Crystal record: Ca3Li2Zn2P4 (P-3m1)

This crystal was built from Ca3Cu2Zn2P4 (P-3m1) by replacing Cu by Li.

Method
The geometry is from r2SCAN (our DFT code, 500 eV cutoff) under symmetry constraints. Values from the hybrid HSE06 (our DFT code), PBEsol (our DFT code) and the machine-learned potential PET-OMat-S follow a separate relaxation.

Computing times, on virtual CPUs of a shared AMD EPYC server
Method | k-points | One run
r2SCAN (our DFT code) | 10×10×2 | 60 s on 1 CPU
PBEsol (our DFT code) | 10×10×2 | 28 s on 1 CPU
mBEEF (VASP) | 10×10×2 | not given
r2SCAN+SOC (our DFT code) | 10×10×2 | 51 s on 2 CPUs
HSE06 (our DFT code) | 10×10×2 | 51 s on 6 CPUs
HISS (our DFT code) | 10×10×2 | 61 s on 6 CPUs
PET-OMat-S | n/a | under 1 s on 1 CPU
One run is the wall time to compute the 11-atom cell from scratch, at fixed geometry with those k-points, plus any analysis of its bands, orbitals and charges, which differs between methods.

The formation energy's elemental references include orthorhombic P.

Structure
The crystal is trigonal (P-3m1). Its primitive cell in POSCAR format:
Ca3Li2Zn2P4
1.0
0 2.0642 -3.5753
0 2.0642 3.5753
14.2354 0 0
P Ca Li Zn
4 3 2 2
Direct
0.3333 0.6667 0.3883
0.6667 0.3333 0.6117
0.3333 0.6667 0.8679
0.6667 0.3333 0.1321
0 0 0
0 0 0.2654
0 0 0.7346
0.3333 0.6667 0.1317
0.6667 0.3333 0.8683
0.3333 0.6667 0.5639
0.6667 0.3333 0.4361

Zn has 4 P at 2.48 to 2.50 Å.

Stability
At 0 K, r2SCAN finds no imaginary vibration at the zone centre.

Properties
Band gap (eV): r2SCAN gives 1.01, HSE06 gives 1.54, PBEsol gives 0.59
Formation energy (eV/atom): r2SCAN gives −1.012, HSE06 gives −0.966, PBEsol gives −0.883, PET-OMat-S gives −0.873
Volume per atom (Å³): r2SCAN gives 19.10, HSE06 gives 19.22, PBEsol gives 18.56, PET-OMat-S gives 19.34
Bulk modulus (GPa): HSE06 gives 61, PBEsol gives 62, PET-OMat-S gives 57
Harmonic-mean electron mass (m_e): r2SCAN gives 0.198, HSE06 gives 0.208, PBEsol gives 0.174
Harmonic-mean hole mass (m_e): r2SCAN gives 0.30, HSE06 gives 0.28, PBEsol gives 0.27

In r2SCAN the gap is nearly direct; the valence edge is mainly P p; the conduction edge is mainly Zn s.